Relaxed structures: TaB

Films of TaB were cut with (001) or (110) faces. Each has the bulk's composition, and bare surfaces. The in-plane lattice was held at the bulk's, and all atoms relaxed.

The (001) surface of TaB (Fm-3m), 11.5 Å film, relaxed in PBE (Quantum ESPRESSO):
10
Lattice="3.2494 0 0 0 3.2494 0 0 0 22.1994" pbc="T T F"
B 0 0 6.354
Ta 1.625 1.625 6.59
Ta 0 0 8.818
B 1.625 1.625 8.798
B 0 0 11.1
Ta 1.625 1.625 11.1
Ta 0 0 13.382
B 1.625 1.625 13.401
Ta 1.625 1.625 15.609
B 0 0 15.845

The (110) surface of TaB (Fm-3m), 11.4 Å film, relaxed in PBE (Quantum ESPRESSO):
14
Lattice="3.2494 0 0 0 4.5954 0 0 0 22.7574" pbc="T T F"
B 1.625 0 6.461
Ta 1.625 2.298 6.657
Ta 0 0 8.128
B 0 2.298 8.102
B 1.625 0 9.739
Ta 1.625 2.298 9.784
Ta 0 0 11.379
B 0 2.298 11.379
B 1.625 0 13.018
Ta 1.625 2.298 12.973
Ta 0 0 14.629
B 0 2.298 14.655
Ta 1.625 2.298 16.101
B 1.625 0 16.296
